Relaxed structures: ZrTi3O8

In ZrTi3O8, every Ti atom was replaced by Si, Ge or Hf. Each began in the structure of ZrTi3O8, and the atoms and the lattice relaxed within its symmetry.

ZrTi3O8 (P2/m), relaxed in PBE:
{"group": "P2/m", "cell": {"a": 4.696, "b": 3.052, "c": 9.41, "beta": 90.19}, "sites": [["O", "2m", 0.1921, 0, 0.0955], ["O", "2m", 0.2095, 0, 0.6049], ["O", "2n", 0.3041, 0.5, 0.8538], ["O", "2n", 0.3136, 0.5, 0.3358], ["Ti", "1b", 0, 0.5, 0], ["Ti", "2m", 0.4989, 0, 0.2407], ["Zr", "1f", 0, 0.5, 0.5]]}

ZrSi3O8 (P2/m), relaxed in PBE:
{"group": "P2/m", "cell": {"a": 4.38, "b": 2.831, "c": 8.934, "beta": 90.2}, "sites": [["O", "2m", 0.1884, 0, 0.0917], ["O", "2m", 0.2308, 0, 0.6184], ["O", "2n", 0.3058, 0.5, 0.8619], ["O", "2n", 0.3149, 0.5, 0.3187], ["Si", "1b", 0, 0.5, 0], ["Si", "2m", 0.4966, 0, 0.2285], ["Zr", "1f", 0, 0.5, 0.5]]}

ZrGe3O8 (P2/m), relaxed in PBE:
{"group": "P2/m", "cell": {"a": 4.586, "b": 3.002, "c": 9.219, "beta": 90.35}, "sites": [["Ge", "1b", 0, 0.5, 0], ["Ge", "2m", 0.4996, 0, 0.7639], ["O", "2m", 0.1882, 0, 0.0945], ["O", "2m", 0.2144, 0, 0.609], ["O", "2n", 0.3066, 0.5, 0.8572], ["O", "2n", 0.3149, 0.5, 0.3301], ["Zr", "1f", 0, 0.5, 0.5]]}

ZrHf3O8 (P2/m), held on the lattice of ZrTi3O8, relaxed in PBE:
{"group": "P2/m", "cell": {"a": 4.696, "b": 3.052, "c": 9.41, "beta": 90.19}, "sites": [["Hf", "1b", 0, 0.5, 0], ["Hf", "2m", 0.4996, 0, 0.7505], ["O", "2m", 0.2419, 0, 0.0759], ["O", "2m", 0.2436, 0, 0.5759], ["O", "2n", 0.2574, 0.5, 0.8264], ["O", "2n", 0.2594, 0.5, 0.3255], ["Zr", "1f", 0, 0.5, 0.5]]}
